Magnetic moments of Eu5Mn2C6 (R-3m)

The starting structure is that of Nd5Mn2B6 (R-3m), with Nd replaced by Eu, and B replaced by C.

VASP relaxed the atoms and the lattice in PBE+U, with PBE PAW potentials (C, Mn_pv, Eu), a 520 eV cutoff, Gaussian smearing of 0.1 eV, U = 6 eV on Eu f and 6×6×6 k-points along the computed cell's own vectors. The spins are collinear and spin–orbit coupling is left out, so no moment has an orbital part. An atom's moment is the part within a sphere round it, so the atoms' moments needn't add up to the cell's. In a test, such moments on V to Ni lay typically 0.2 to 0.4 μB from measured ordered moments. In a test, a search of spin orders like the one below ended with antiparallel spins for three in four known antiferromagnets, and with parallel ones for seven in eight ferromagnets.

Computing times, on virtual CPUs of a shared server
Method | k-points | Work | Runs | Total CPU time
PBE+U (VASP) | 6×6×6 | 1 cell of 13 atoms, relaxed | 8 | 30 h
A total includes any relaxation, mostly from another method's geometry, and further runs for band edges, spin states, other properties or references, whose cells and meshes can differ.

A machine-learned potential finds that the relaxed structure, once disturbed, distorts and gains about 169 meV per atom or more. The PBE+U formation energy is against the pure elements, each relaxed by the same method, and has no fitted corrections. In a test on known compounds, such values lay typically 0.05 eV per atom from measured enthalpies, and over 0.18 in one case of ten.

The crystal is trigonal, R-3m (No. 166, hexagonal axes), with a = 5.787 Å, c = 26.374 Å. These and the sites are of the conventional cell, and the computed one has 13 atoms.

Element | Site | Position | Spin moment in PBE+U (μB)
C | 18g | 0, 0.2488, 1/2 | 0.01
Mn | 6c | 0, 0, 0.1275 | −3.61
Eu | 3a | 0, 0, 0 | 6.89
Eu | 6c | 0, 0, 0.2353 | 6.78
Eu | 6c | 0, 0, 0.4115 | 6.84

Net spin moment of the 13-atom cell: PBE+U gives 30.20 μB
Formation energy: PBE+U gives 0.529 eV/atom
Volume: PBE+U gives 19.61 Å³ per atom

In PBE+U the state given has antiparallel spins that don't cancel, and no gap or one of under 0.1 eV. Its spins started with sizes of 4 μB on Mn and 7 μB on Eu. The crystal was first relaxed from a start with the spin of Eu opposed to those of the 3d metals, and two other patterns of signs were then tried at that geometry. The first state is the one given. The nearest other had antiparallel spins that don't cancel, with a net moment of 0.67 μB for this cell, and lay 49 meV per atom of Eu or Mn above it. An order that wasn't tried may lie lower. The relaxation kept the symmetry of the atoms and their starting spins. Any distortions of under 0.02 Å were then averaged out.

As the formation energy is positive, the crystal is unstable against its elements in this method.